Relaxed structures: Zr4BN2

In Zr4BN2, one N atom in 8 was replaced by P or As. All runs used one cell of 28 atoms, in which the atoms and the lattice relaxed.

Zr4BN2 (P21/m), relaxed in r2SCAN+D3(BJ)-ATM:
{"group": "P2_1/m", "cell": {"a": 3.317, "b": 11.154, "c": 5.606, "beta": 107.21}, "sites": [["B", "2e", 0.1075, 0.75, 0.2154], ["N", "4f", 0.3647, 0.5635, 0.7297], ["Zr", "2a", 0, 0, 0], ["Zr", "2e", 0.4446, 0.75, 0.8894], ["Zr", "4f", 0.2705, 0.1155, 0.541]]}

Zr4BN2 (P21/m), relaxed in HSE06:
{"group": "P2_1/m", "cell": {"a": 3.315, "b": 11.124, "c": 5.593, "beta": 107.23}, "sites": [["B", "2e", 0.1088, 0.25, 0.2173], ["N", "4f", 0.3654, 0.0635, 0.7304], ["Zr", "2a", 0, 0, 0], ["Zr", "2e", 0.445, 0.25, 0.8899], ["Zr", "4f", 0.2702, 0.6149, 0.5402]]}

P substituting for N in Zr4BN2 (P21/m), 1 in 8, relaxed in r2SCAN:
28
Lattice="-1.6782 5.4247 0.0227 6.7239 0.0034 -0.0088 -3.3471 -0.0445 -11.3359" pbc="T T T"
N 0.013 3.853 -10.616
P -3.323 3.923 -10.533
Zr -1.546 2.266 -10.02
Zr 1.594 2.325 -10.012
Zr 0.003 4.803 -8.48
B 3.335 1.146 -8.279
Zr -3.363 4.9 -8.279
B 0.024 1.136 -8.214
Zr -1.685 2.489 -6.941
Zr 1.685 2.498 -6.943
N 0.001 3.982 -6.366
N 3.366 3.964 -6.303
Zr 0.021 0.033 -5.705
Zr 3.348 0.027 -5.696
N -1.671 1.494 -4.959
N 1.682 1.491 -4.957
Zr 3.365 2.943 -4.357
Zr 0.008 2.954 -4.374
Zr 1.69 0.578 -2.885
Zr 5.049 0.594 -2.914
B -1.678 4.261 -2.821
B 1.699 4.263 -2.844
Zr 0.014 2.843 -1.4
Zr 3.37 2.903 -1.342
N 1.702 1.462 -0.788
N 5.045 1.484 -0.786
Zr 1.796 5.395 -0.195
Zr 4.948 5.404 -0.167

P substituting for N in Zr4BN2 (P21/m), 1 in 8, relaxed in PBEsol (doubtful: it relaxed to a cell whose proportions differ from the given one's by over 8%):
28
Lattice="-1.662 5.3832 0.0208 6.6553 0.0022 -0.0096 -3.3114 -0.0396 -11.2332" pbc="T T T"
N 0.014 3.824 -10.523
P -3.286 3.886 -10.431
Zr -1.527 2.241 -9.933
Zr 1.576 2.302 -9.924
Zr 0.003 4.769 -8.416
B 3.299 1.149 -8.229
Zr -3.331 4.874 -8.205
B 0.027 1.135 -8.147
Zr -1.669 2.485 -6.88
Zr 1.669 2.493 -6.883
N 0.001 3.953 -6.319
N 3.331 3.937 -6.249
Zr 0.022 0.037 -5.649
Zr 3.313 0.031 -5.641
N -1.654 1.49 -4.914
N 1.664 1.485 -4.911
Zr 0.008 2.932 -4.337
Zr 3.329 2.918 -4.319
Zr 1.672 0.573 -2.858
Zr 4.999 0.59 -2.889
B -1.663 4.226 -2.79
B 1.682 4.227 -2.806
Zr 0.014 2.822 -1.389
Zr 3.336 2.877 -1.329
N 1.684 1.443 -0.777
N 4.995 1.47 -0.78
Zr 1.775 5.348 -0.197
Zr 4.9 5.365 -0.157

P substituting for N in Zr4BN2 (P21/m), 1 in 8, relaxed in r2SCAN+D3(BJ)-ATM:
28
Lattice="-1.6739 5.411 0.0215 6.7058 0.0031 -0.0083 -3.3388 -0.0422 -11.3029" pbc="T T T"
N 0.012 3.847 -10.584
P -3.315 3.915 -10.504
Zr -1.545 2.26 -9.989
Zr 1.588 2.321 -9.98
Zr 0.002 4.79 -8.458
B 3.325 1.145 -8.268
Zr -3.355 4.889 -8.257
B 0.025 1.133 -8.198
Zr -1.681 2.483 -6.923
Zr 1.681 2.492 -6.925
N 0.001 3.971 -6.348
N 3.357 3.953 -6.285
Zr 0.021 0.032 -5.685
Zr 3.339 0.025 -5.676
N -1.667 1.489 -4.945
N 1.677 1.486 -4.943
Zr 0.008 2.947 -4.361
Zr 3.355 2.935 -4.342
Zr 1.685 0.577 -2.875
Zr 5.035 0.593 -2.904
B -1.674 4.252 -2.818
B 1.694 4.253 -2.839
Zr 0.014 2.84 -1.398
Zr 3.36 2.9 -1.338
N 1.697 1.46 -0.783
N 5.031 1.483 -0.783
Zr 1.79 5.385 -0.19
Zr 4.934 5.395 -0.16

P substituting for N in Zr4BN2 (P21/m), 1 in 8, relaxed in HSE06:
28
Lattice="-1.6734 5.3972 0.0231 6.7043 0.0033 -0.0086 -3.3376 -0.0454 -11.2763" pbc="T T T"
N 0.012 3.841 -10.559
P -3.314 3.91 -10.479
Zr -1.545 2.264 -9.97
Zr 1.589 2.325 -9.964
Zr 0.002 4.778 -8.43
B 0.024 1.14 -8.186
B 3.325 1.147 -8.246
Zr -3.353 4.879 -8.235
Zr -1.682 2.476 -6.899
Zr 1.682 2.485 -6.901
N 3.357 3.944 -6.271
N 0.001 3.961 -6.332
Zr 0.022 0.029 -5.672
Zr 3.338 0.022 -5.664
N -1.666 1.479 -4.93
N 1.677 1.476 -4.928
Zr 0.009 2.932 -4.357
Zr 3.355 2.922 -4.34
Zr 1.685 0.569 -2.867
Zr 5.034 0.587 -2.897
B -1.673 4.231 -2.808
B 1.694 4.231 -2.832
Zr 0.014 2.826 -1.386
Zr 3.359 2.882 -1.328
N 1.698 1.458 -0.784
N 5.03 1.474 -0.778
Zr 1.791 5.37 -0.188
Zr 4.933 5.378 -0.162

As substituting for N in Zr4BN2 (P21/m), 1 in 8, relaxed in r2SCAN:
28
Lattice="-1.6821 5.4313 0.0291 6.7446 0.0049 -0.0187 -3.3407 -0.0535 -11.3946" pbc="T T T"
N 0.035 3.826 -10.684
As -3.296 3.928 -10.546
Zr -1.486 2.194 -10.082
Zr 1.591 2.28 -10.066
Zr 0.008 4.804 -8.521
B 3.339 1.146 -8.267
Zr -3.378 4.929 -8.253
B 0.03 1.134 -8.204
Zr -1.691 2.496 -6.968
Zr 1.69 2.506 -6.977
N 0.003 3.995 -6.397
N 3.379 3.978 -6.317
Zr 0.033 0.046 -5.74
Zr 3.353 0.038 -5.731
N -1.672 1.509 -4.989
N 1.69 1.505 -4.989
Zr 0.015 2.966 -4.402
Zr 3.377 2.954 -4.385
Zr 5.073 0.6 -2.961
Zr 1.7 0.577 -2.916
B 1.713 4.272 -2.859
B -1.675 4.264 -2.824
Zr 0.027 2.829 -1.431
Zr 3.391 2.902 -1.367
N 1.717 1.45 -0.812
N 5.072 1.489 -0.819
Zr 1.842 5.397 -0.26
Zr 4.937 5.401 -0.226

As substituting for N in Zr4BN2 (P21/m), 1 in 8, relaxed in PBEsol (doubtful: it relaxed to a cell whose proportions differ from the given one's by over 8%):
28
Lattice="-1.6665 5.3902 0.0282 6.6759 0.003 -0.021 -3.3025 -0.0496 -11.2886" pbc="T T T"
N 0.039 3.798 -10.588
As -3.253 3.887 -10.436
Zr -1.462 2.166 -9.992
Zr 1.577 2.254 -9.978
Zr 0.008 4.771 -8.456
B 3.303 1.153 -8.22
Zr -3.349 4.907 -8.176
B 0.035 1.135 -8.135
Zr -1.675 2.495 -6.904
Zr 1.674 2.503 -6.914
N 0.002 3.967 -6.35
N 3.344 3.952 -6.262
Zr 3.32 0.043 -5.676
Zr 0.033 0.05 -5.683
N -1.655 1.505 -4.943
N 1.673 1.499 -4.942
Zr 0.015 2.944 -4.364
Zr 3.343 2.927 -4.346
Zr 1.682 0.57 -2.889
Zr 5.024 0.595 -2.936
B -1.66 4.227 -2.789
B 1.697 4.235 -2.817
Zr 0.027 2.807 -1.417
Zr 3.357 2.871 -1.353
N 1.699 1.427 -0.802
N 5.023 1.471 -0.813
Zr 1.819 5.344 -0.265
Zr 4.895 5.359 -0.216

As substituting for N in Zr4BN2 (P21/m), 1 in 8, relaxed in r2SCAN+D3(BJ)-ATM:
28
Lattice="-1.6778 5.4186 0.0292 6.7253 0.0043 -0.0182 -3.332 -0.0539 -11.362" pbc="T T T"
N 0.033 3.817 -10.651
As -3.288 3.915 -10.514
Zr -1.485 2.184 -10.05
Zr 1.584 2.271 -10.035
Zr 0.007 4.792 -8.499
B 3.33 1.146 -8.251
B 0.031 1.131 -8.183
Zr -3.369 4.918 -8.232
Zr 1.686 2.499 -6.959
Zr -1.687 2.49 -6.95
N 0.003 3.985 -6.38
N 3.37 3.968 -6.299
Zr 0.032 0.044 -5.721
Zr 3.344 0.037 -5.713
N -1.668 1.504 -4.975
N 1.685 1.5 -4.974
Zr 3.367 2.946 -4.369
Zr 0.015 2.96 -4.388
Zr 5.059 0.598 -2.951
Zr 1.695 0.575 -2.907
B -1.671 4.253 -2.82
B 1.708 4.261 -2.85
Zr 0.026 2.824 -1.428
Zr 3.38 2.897 -1.362
N 1.711 1.445 -0.808
N 5.057 1.486 -0.815
Zr 1.834 5.383 -0.257
Zr 4.924 5.39 -0.219

As substituting for N in Zr4BN2 (P21/m), 1 in 8, relaxed in HSE06:
28
Lattice="-1.6776 5.4051 0.0323 6.7252 0.0045 -0.0181 -3.3321 -0.0604 -11.3369" pbc="T T T"
N 0.032 3.805 -10.628
As -3.289 3.908 -10.489
Zr -1.486 2.185 -10.033
Zr 1.584 2.272 -10.021
Zr 0.008 4.777 -8.468
B 0.03 1.136 -8.169
B 3.329 1.142 -8.224
Zr -3.367 4.907 -8.209
Zr -1.688 2.481 -6.927
Zr 1.688 2.49 -6.934
N 0.003 3.973 -6.362
N 3.37 3.959 -6.283
Zr 0.033 0.04 -5.708
Zr 3.343 0.032 -5.703
N -1.668 1.494 -4.962
N 1.686 1.489 -4.96
Zr 0.015 2.944 -4.384
Zr 3.367 2.932 -4.366
Zr 1.695 0.567 -2.898
Zr 5.059 0.593 -2.943
B -1.671 4.232 -2.815
B 1.708 4.239 -2.843
Zr 0.027 2.81 -1.414
Zr 3.38 2.88 -1.354
N 1.712 1.444 -0.81
N 5.056 1.478 -0.81
Zr 1.836 5.369 -0.256
Zr 4.921 5.374 -0.217
